Relaxed structures: Ga6PSb5

In Ga6PSb5, one Sb atom in 15 (site 4 of 5) was replaced by Si, Ge or Se. All runs used one cell of 36 atoms, in which the atoms and the lattice relaxed.

Ga6PSb5 (P3m1), relaxed in SOGGA (VASP):
{"group": "P3m1", "cell": {"a": 4.214, "c": 20.872}, "sites": [["Ga", "1b", "1/3", "2/3", 0.1556], ["Ga", "1b", "1/3", "2/3", 0.4982], ["Ga", "1b", "1/3", "2/3", 0.8403], ["Ga", "1c", "2/3", "1/3", 0.0117], ["Ga", "1c", "2/3", "1/3", 0.3272], ["Ga", "1c", "2/3", "1/3", 0.6693], ["P", "1c", "2/3", "1/3", 0.125], ["Sb", "1b", "1/3", "2/3", 0.2828], ["Sb", "1b", "1/3", "2/3", 0.6246], ["Sb", "1b", "1/3", "2/3", 0.9662], ["Sb", "1c", "2/3", "1/3", 0.4536], ["Sb", "1c", "2/3", "1/3", 0.7955]]}

Ga6PSb5 (P3m1), relaxed in r2SCAN+rVV10 (our DFT code):
{"group": "P3m1", "cell": {"a": 4.226, "c": 20.945}, "sites": [["Ga", "1b", "1/3", "2/3", 0.0113], ["Ga", "1b", "1/3", "2/3", 0.3275], ["Ga", "1b", "1/3", "2/3", 0.6692], ["Ga", "1c", "2/3", "1/3", 0.1561], ["Ga", "1c", "2/3", "1/3", 0.4983], ["Ga", "1c", "2/3", "1/3", 0.84], ["P", "1b", "1/3", "2/3", 0.1246], ["Sb", "1b", "1/3", "2/3", 0.4538], ["Sb", "1b", "1/3", "2/3", 0.7953], ["Sb", "1c", "2/3", "1/3", 0.2832], ["Sb", "1c", "2/3", "1/3", 0.6246], ["Sb", "1c", "2/3", "1/3", 0.9659]]}

Si substituting for Sb (site 4 of 5) in Ga6PSb5 (P3m1), 1 in 15, relaxed in r2SCAN (our DFT code):
{"group": "P31m", "cell": {"a": 7.295, "c": 20.999}, "sites": [["Ga", "1a", 0, 0, 0.1482], ["Ga", "1a", 0, 0, 0.5018], ["Ga", "1a", 0, 0, 0.845], ["Ga", "2b", "1/3", "2/3", 0.1584], ["Ga", "2b", "1/3", "2/3", 0.5002], ["Ga", "2b", "1/3", "2/3", 0.8471], ["Ga", "3c", 0, 0.309, 0.992], ["Ga", "3c", 0, 0.3315, 0.3283], ["Ga", "3c", 0, 0.3344, 0.6732], ["P", "3c", 0, 0.3311, 0.8782], ["Sb", "1a", 0, 0, 0.3759], ["Sb", "1a", 0, 0, 0.7175], ["Sb", "2b", "1/3", "2/3", 0.0336], ["Sb", "2b", "1/3", "2/3", 0.374], ["Sb", "2b", "1/3", "2/3", 0.7191], ["Sb", "3c", 0, 0.3272, 0.2028], ["Sb", "3c", 0, 0.3345, 0.5467], ["Si", "1a", 0, 0, 0.0338]]}

Si substituting for Sb (site 4 of 5) in Ga6PSb5 (P3m1), 1 in 15, relaxed in PBEsol (our DFT code):
{"group": "P31m", "cell": {"a": 7.264, "c": 20.93}, "sites": [["Ga", "1a", 0, 0, 0.1546], ["Ga", "1a", 0, 0, 0.4981], ["Ga", "1a", 0, 0, 0.8522], ["Ga", "2b", "1/3", "2/3", 0.1525], ["Ga", "2b", "1/3", "2/3", 0.4999], ["Ga", "2b", "1/3", "2/3", 0.8418], ["Ga", "3c", 0, 0.6655, 0.3267], ["Ga", "3c", 0, 0.6687, 0.6719], ["Ga", "3c", 0, 0.6907, 0.0081], ["P", "3c", 0, 0.6686, 0.122], ["Sb", "1a", 0, 0, 0.2821], ["Sb", "1a", 0, 0, 0.6239], ["Sb", "2b", "1/3", "2/3", 0.2804], ["Sb", "2b", "1/3", "2/3", 0.626], ["Sb", "2b", "1/3", "2/3", 0.9667], ["Sb", "3c", 0, 0.6653, 0.453], ["Sb", "3c", 0, 0.6734, 0.7974], ["Si", "1a", 0, 0, 0.9666]]}

Si substituting for Sb (site 4 of 5) in Ga6PSb5 (P3m1), 1 in 15, relaxed in SOGGA (VASP):
{"group": "P31m", "cell": {"a": 7.236, "c": 20.856}, "sites": [["Ga", "1a", 0, 0, 0.1544], ["Ga", "1a", 0, 0, 0.4978], ["Ga", "1a", 0, 0, 0.8525], ["Ga", "2b", "1/3", "2/3", 0.1521], ["Ga", "2b", "1/3", "2/3", 0.5001], ["Ga", "2b", "1/3", "2/3", 0.842], ["Ga", "3c", 0, 0.6653, 0.3266], ["Ga", "3c", 0, 0.669, 0.672], ["Ga", "3c", 0, 0.6909, 0.0084], ["P", "3c", 0, 0.6685, 0.1222], ["Sb", "1a", 0, 0, 0.2819], ["Sb", "1a", 0, 0, 0.6237], ["Sb", "2b", "1/3", "2/3", 0.28], ["Sb", "2b", "1/3", "2/3", 0.626], ["Sb", "2b", "1/3", "2/3", 0.9669], ["Sb", "3c", 0, 0.6651, 0.4528], ["Sb", "3c", 0, 0.6736, 0.7975], ["Si", "1a", 0, 0, 0.9668]]}

Si substituting for Sb (site 4 of 5) in Ga6PSb5 (P3m1), 1 in 15, relaxed in r2SCAN+rVV10 (our DFT code):
{"group": "P31m", "cell": {"a": 7.26, "c": 20.922}, "sites": [["Ga", "1a", 0, 0, 0.1481], ["Ga", "1a", 0, 0, 0.5018], ["Ga", "1a", 0, 0, 0.845], ["Ga", "2b", "1/3", "2/3", 0.1584], ["Ga", "2b", "1/3", "2/3", 0.5001], ["Ga", "2b", "1/3", "2/3", 0.8472], ["Ga", "3c", 0, 0.3091, 0.9919], ["Ga", "3c", 0, 0.3313, 0.3283], ["Ga", "3c", 0, 0.3345, 0.6731], ["P", "3c", 0, 0.3313, 0.878], ["Sb", "1a", 0, 0, 0.3761], ["Sb", "1a", 0, 0, 0.7176], ["Sb", "2b", "1/3", "2/3", 0.0336], ["Sb", "2b", "1/3", "2/3", 0.3741], ["Sb", "2b", "1/3", "2/3", 0.7193], ["Sb", "3c", 0, 0.327, 0.2028], ["Sb", "3c", 0, 0.3346, 0.5468], ["Si", "1a", 0, 0, 0.0337]]}

Si substituting for Sb (site 4 of 5) in Ga6PSb5 (P3m1), 1 in 15, relaxed in HSE06 (our DFT code):
{"group": "P31m", "cell": {"a": 7.305, "c": 21.0}, "sites": [["Ga", "1a", 0, 0, 0.1487], ["Ga", "1a", 0, 0, 0.502], ["Ga", "1a", 0, 0, 0.8438], ["Ga", "2b", "1/3", "2/3", 0.1589], ["Ga", "2b", "1/3", "2/3", 0.5005], ["Ga", "2b", "1/3", "2/3", 0.8457], ["Ga", "3c", 0, 0.6657, 0.6728], ["Ga", "3c", 0, 0.6685, 0.3289], ["Ga", "3c", 0, 0.6903, 0.9925], ["P", "3c", 0, 0.6685, 0.8783], ["Sb", "1a", 0, 0, 0.376], ["Sb", "1a", 0, 0, 0.7168], ["Sb", "2b", "1/3", "2/3", 0.0339], ["Sb", "2b", "1/3", "2/3", 0.3742], ["Sb", "2b", "1/3", "2/3", 0.7183], ["Sb", "3c", 0, 0.6656, 0.5463], ["Sb", "3c", 0, 0.6728, 0.2032], ["Si", "1a", 0, 0, 0.034]]}

Ge substituting for Sb (site 4 of 5) in Ga6PSb5 (P3m1), 1 in 15, relaxed in r2SCAN (our DFT code):
{"group": "P31m", "cell": {"a": 7.303, "c": 21.017}, "sites": [["Ga", "1a", 0, 0, 0.15], ["Ga", "1a", 0, 0, 0.5017], ["Ga", "1a", 0, 0, 0.8449], ["Ga", "2b", "1/3", "2/3", 0.1588], ["Ga", "2b", "1/3", "2/3", 0.5005], ["Ga", "2b", "1/3", "2/3", 0.8463], ["Ga", "3c", 0, 0.3129, 0.9912], ["Ga", "3c", 0, 0.332, 0.3288], ["Ga", "3c", 0, 0.3341, 0.673], ["Ge", "1a", 0, 0, 0.034], ["P", "3c", 0, 0.3318, 0.8776], ["Sb", "1a", 0, 0, 0.3757], ["Sb", "1a", 0, 0, 0.7175], ["Sb", "2b", "1/3", "2/3", 0.0339], ["Sb", "2b", "1/3", "2/3", 0.3745], ["Sb", "2b", "1/3", "2/3", 0.7186], ["Sb", "3c", 0, 0.3282, 0.2033], ["Sb", "3c", 0, 0.3341, 0.5467]]}

Ge substituting for Sb (site 4 of 5) in Ga6PSb5 (P3m1), 1 in 15, relaxed in PBEsol (our DFT code):
{"group": "P31m", "cell": {"a": 7.273, "c": 20.949}, "sites": [["Ga", "1a", 0, 0, 0.1548], ["Ga", "1a", 0, 0, 0.4983], ["Ga", "1a", 0, 0, 0.8503], ["Ga", "2b", "1/3", "2/3", 0.1533], ["Ga", "2b", "1/3", "2/3", 0.4995], ["Ga", "2b", "1/3", "2/3", 0.8414], ["Ga", "3c", 0, 0.6659, 0.3268], ["Ga", "3c", 0, 0.668, 0.6714], ["Ga", "3c", 0, 0.6867, 0.0089], ["Ge", "1a", 0, 0, 0.9664], ["P", "3c", 0, 0.6679, 0.1226], ["Sb", "1a", 0, 0, 0.2822], ["Sb", "1a", 0, 0, 0.6241], ["Sb", "2b", "1/3", "2/3", 0.281], ["Sb", "2b", "1/3", "2/3", 0.6255], ["Sb", "2b", "1/3", "2/3", 0.9664], ["Sb", "3c", 0, 0.6658, 0.4531], ["Sb", "3c", 0, 0.6722, 0.7968]]}

Ge substituting for Sb (site 4 of 5) in Ga6PSb5 (P3m1), 1 in 15, relaxed in SOGGA (VASP):
{"group": "P31m", "cell": {"a": 7.244, "c": 20.875}, "sites": [["Ga", "1a", 0, 0, 0.1493], ["Ga", "1a", 0, 0, 0.5019], ["Ga", "1a", 0, 0, 0.8455], ["Ga", "2b", "1/3", "2/3", 0.1584], ["Ga", "2b", "1/3", "2/3", 0.5004], ["Ga", "2b", "1/3", "2/3", 0.8472], ["Ga", "3c", 0, 0.6657, 0.6733], ["Ga", "3c", 0, 0.6682, 0.3285], ["Ga", "3c", 0, 0.6869, 0.9909], ["Ge", "1a", 0, 0, 0.0334], ["P", "3c", 0, 0.6679, 0.8772], ["Sb", "1a", 0, 0, 0.3761], ["Sb", "1a", 0, 0, 0.7181], ["Sb", "2b", "1/3", "2/3", 0.0334], ["Sb", "2b", "1/3", "2/3", 0.3745], ["Sb", "2b", "1/3", "2/3", 0.7194], ["Sb", "3c", 0, 0.6656, 0.5471], ["Sb", "3c", 0, 0.6725, 0.203]]}

Ge substituting for Sb (site 4 of 5) in Ga6PSb5 (P3m1), 1 in 15, relaxed in r2SCAN+rVV10 (our DFT code):
{"group": "P31m", "cell": {"a": 7.268, "c": 20.939}, "sites": [["Ga", "1a", 0, 0, 0.1498], ["Ga", "1a", 0, 0, 0.5017], ["Ga", "1a", 0, 0, 0.8449], ["Ga", "2b", "1/3", "2/3", 0.1588], ["Ga", "2b", "1/3", "2/3", 0.5004], ["Ga", "2b", "1/3", "2/3", 0.8465], ["Ga", "3c", 0, 0.3129, 0.9912], ["Ga", "3c", 0, 0.3319, 0.3287], ["Ga", "3c", 0, 0.3341, 0.673], ["Ge", "1a", 0, 0, 0.0339], ["P", "3c", 0, 0.3319, 0.8775], ["Sb", "1a", 0, 0, 0.3759], ["Sb", "1a", 0, 0, 0.7176], ["Sb", "2b", "1/3", "2/3", 0.0339], ["Sb", "2b", "1/3", "2/3", 0.3745], ["Sb", "2b", "1/3", "2/3", 0.7188], ["Sb", "3c", 0, 0.328, 0.2033], ["Sb", "3c", 0, 0.3342, 0.5468]]}

Ge substituting for Sb (site 4 of 5) in Ga6PSb5 (P3m1), 1 in 15, relaxed in HSE06 (our DFT code):
{"group": "P31m", "cell": {"a": 7.314, "c": 21.018}, "sites": [["Ga", "1a", 0, 0, 0.1565], ["Ga", "1a", 0, 0, 0.4981], ["Ga", "1a", 0, 0, 0.8492], ["Ga", "2b", "1/3", "2/3", 0.1552], ["Ga", "2b", "1/3", "2/3", 0.4991], ["Ga", "2b", "1/3", "2/3", 0.8406], ["Ga", "3c", 0, 0.666, 0.3275], ["Ga", "3c", 0, 0.6679, 0.6705], ["Ga", "3c", 0, 0.6863, 0.0083], ["Ge", "1a", 0, 0, 0.9656], ["P", "3c", 0, 0.6679, 0.1223], ["Sb", "1a", 0, 0, 0.2833], ["Sb", "1a", 0, 0, 0.6242], ["Sb", "2b", "1/3", "2/3", 0.2823], ["Sb", "2b", "1/3", "2/3", 0.6254], ["Sb", "2b", "1/3", "2/3", 0.9657], ["Sb", "3c", 0, 0.666, 0.4538], ["Sb", "3c", 0, 0.6717, 0.7962]]}

Se substituting for Sb (site 4 of 5) in Ga6PSb5 (P3m1), 1 in 15, relaxed in r2SCAN (our DFT code):
{"group": "P31m", "cell": {"a": 7.345, "c": 20.988}, "sites": [["Ga", "1a", 0, 0, 0.1566], ["Ga", "1a", 0, 0, 0.4972], ["Ga", "1a", 0, 0, 0.8423], ["Ga", "2b", "1/3", "2/3", 0.1545], ["Ga", "2b", "1/3", "2/3", 0.4986], ["Ga", "2b", "1/3", "2/3", 0.8395], ["Ga", "3c", 0, 0.6656, 0.3268], ["Ga", "3c", 0, 0.6684, 0.6695], ["Ga", "3c", 0, 0.6709, 0.0119], ["P", "3c", 0, 0.6705, 0.1239], ["Sb", "1a", 0, 0, 0.2834], ["Sb", "1a", 0, 0, 0.6242], ["Sb", "2b", "1/3", "2/3", 0.2819], ["Sb", "2b", "1/3", "2/3", 0.6257], ["Sb", "2b", "1/3", "2/3", 0.9652], ["Sb", "3c", 0, 0.6658, 0.4538], ["Sb", "3c", 0, 0.6677, 0.7966], ["Se", "1a", 0, 0, 0.9676]]}

Se substituting for Sb (site 4 of 5) in Ga6PSb5 (P3m1), 1 in 15, relaxed in PBEsol (our DFT code):
{"group": "P31m", "cell": {"a": 7.317, "c": 20.904}, "sites": [["Ga", "1a", 0, 0, 0.1571], ["Ga", "1a", 0, 0, 0.5032], ["Ga", "1a", 0, 0, 0.8433], ["Ga", "2b", "1/3", "2/3", 0.1604], ["Ga", "2b", "1/3", "2/3", 0.5013], ["Ga", "2b", "1/3", "2/3", 0.8461], ["Ga", "3c", 0, 0.328, 0.988], ["Ga", "3c", 0, 0.3311, 0.3304], ["Ga", "3c", 0, 0.3349, 0.6734], ["P", "3c", 0, 0.3291, 0.8755], ["Sb", "1a", 0, 0, 0.3762], ["Sb", "1a", 0, 0, 0.7165], ["Sb", "2b", "1/3", "2/3", 0.0346], ["Sb", "2b", "1/3", "2/3", 0.3741], ["Sb", "2b", "1/3", "2/3", 0.7186], ["Sb", "3c", 0, 0.3321, 0.2034], ["Sb", "3c", 0, 0.3346, 0.5465], ["Se", "1a", 0, 0, 0.0323]]}

Se substituting for Sb (site 4 of 5) in Ga6PSb5 (P3m1), 1 in 15, relaxed in SOGGA (VASP):
{"group": "P31m", "cell": {"a": 7.289, "c": 20.814}, "sites": [["Ga", "1a", 0, 0, 0.1564], ["Ga", "1a", 0, 0, 0.4967], ["Ga", "1a", 0, 0, 0.8435], ["Ga", "2b", "1/3", "2/3", 0.1533], ["Ga", "2b", "1/3", "2/3", 0.4988], ["Ga", "2b", "1/3", "2/3", 0.8397], ["Ga", "3c", 0, 0.6649, 0.3264], ["Ga", "3c", 0, 0.6691, 0.6697], ["Ga", "3c", 0, 0.6724, 0.0122], ["P", "3c", 0, 0.6709, 0.1247], ["Sb", "1a", 0, 0, 0.2834], ["Sb", "1a", 0, 0, 0.6237], ["Sb", "2b", "1/3", "2/3", 0.2809], ["Sb", "2b", "1/3", "2/3", 0.626], ["Sb", "2b", "1/3", "2/3", 0.9656], ["Sb", "3c", 0, 0.6653, 0.4534], ["Sb", "3c", 0, 0.6682, 0.7968], ["Se", "1a", 0, 0, 0.968]]}

Se substituting for Sb (site 4 of 5) in Ga6PSb5 (P3m1), 1 in 15, relaxed in r2SCAN+rVV10 (our DFT code):
{"group": "P31m", "cell": {"a": 7.311, "c": 20.896}, "sites": [["Ga", "1a", 0, 0, 0.1566], ["Ga", "1a", 0, 0, 0.4971], ["Ga", "1a", 0, 0, 0.8428], ["Ga", "2b", "1/3", "2/3", 0.1542], ["Ga", "2b", "1/3", "2/3", 0.4987], ["Ga", "2b", "1/3", "2/3", 0.8395], ["Ga", "3c", 0, 0.3287, 0.0118], ["Ga", "3c", 0, 0.3313, 0.6696], ["Ga", "3c", 0, 0.3346, 0.3268], ["P", "3c", 0, 0.3294, 0.1241], ["Sb", "1a", 0, 0, 0.2834], ["Sb", "1a", 0, 0, 0.624], ["Sb", "2b", "1/3", "2/3", 0.2817], ["Sb", "2b", "1/3", "2/3", 0.6258], ["Sb", "2b", "1/3", "2/3", 0.9652], ["Sb", "3c", 0, 0.332, 0.7966], ["Sb", "3c", 0, 0.3344, 0.4537], ["Se", "1a", 0, 0, 0.9675]]}

Se substituting for Sb (site 4 of 5) in Ga6PSb5 (P3m1), 1 in 15, relaxed in HSE06 (our DFT code):
{"group": "P31m", "cell": {"a": 7.368, "c": 20.932}, "sites": [["Ga", "1a", 0, 0, 0.1575], ["Ga", "1a", 0, 0, 0.5029], ["Ga", "1a", 0, 0, 0.8441], ["Ga", "2b", "1/3", "2/3", 0.1603], ["Ga", "2b", "1/3", "2/3", 0.5014], ["Ga", "2b", "1/3", "2/3", 0.8464], ["Ga", "3c", 0, 0.3293, 0.9884], ["Ga", "3c", 0, 0.3315, 0.3304], ["Ga", "3c", 0, 0.3344, 0.6736], ["P", "3c", 0, 0.3297, 0.8759], ["Sb", "1a", 0, 0, 0.3755], ["Sb", "1a", 0, 0, 0.7166], ["Sb", "2b", "1/3", "2/3", 0.0343], ["Sb", "2b", "1/3", "2/3", 0.3739], ["Sb", "2b", "1/3", "2/3", 0.7182], ["Sb", "3c", 0, 0.3323, 0.2029], ["Sb", "3c", 0, 0.3343, 0.5461], ["Se", "1a", 0, 0, 0.0325]]}
